Computed properties of CuSn2SbF8 (P4mm)

CuSn2SbF8 was built from CuSn2SbCl8 (P4mm; itself made from PbSnF4 by substitution) by replacing Cl by F.

Method
VASP relaxed the cell in rev-vdW-DF2, with PBE PAW potentials (F, Cu, Sn_d, Sb), a 520 eV cutoff, Gaussian smearing of 0.02 eV. That geometry also served for the hybrid HSE06 (VASP), SCAN (GPAW) and PBE (GPAW).

Computing times, on virtual CPUs of a shared server
Method | k-points | One run
rev-vdW-DF2 (VASP) | 6×6×3 | not given
PBE (GPAW) | 6×6×3 | 2.7 min on 4 CPUs
SCAN (GPAW) | 6×6×3 | 18 min on 8 CPUs
HSE06 (VASP) | 3×3×2 | not given
One run is the wall time to compute the 12-atom cell from scratch, at fixed geometry with those k-points, plus any analysis of its bands, orbitals and charges, which differs between methods.

An atom moved by 1.5 Å as the cell relaxed, so its bonds may not be those that it was built with. A machine-learned potential finds that this structure, once disturbed, distorts and gains at least 81 meV per atom.

Structure
The crystal is tetragonal, P4mm (No. 99), with a = 4.225 Å, c = 9.888 Å. Its sites are F 1a (0, 0, 0.365), 1b (1/2, 1/2, 0.666), 2c (0, 1/2, 0.499), 2c (0, 1/2, 0.213), 2c (0, 1/2, 0.814); Cu 1b (1/2, 1/2, 0.342); Sn 1a (0, 0, 0.128), 1b (1/2, 1/2, 0.876); Sb 1a (0, 0, 0.571). Sn has 5 F at 2.07 to 2.35 Å; Sb has 5 F at 2.03 to 2.23 Å.

Properties
Band gap (eV): rev-vdW-DF2 gives 1.66, HSE06 gives 3.70, SCAN gives 1.92, PBE gives 1.66
Formation energy (eV/atom): rev-vdW-DF2 gives −2.033
Volume per atom (Å³): rev-vdW-DF2 gives 14.71
Harmonic-mean electron mass (m_e): PBE gives 1.890

In rev-vdW-DF2 the valence edge is mainly Cu d.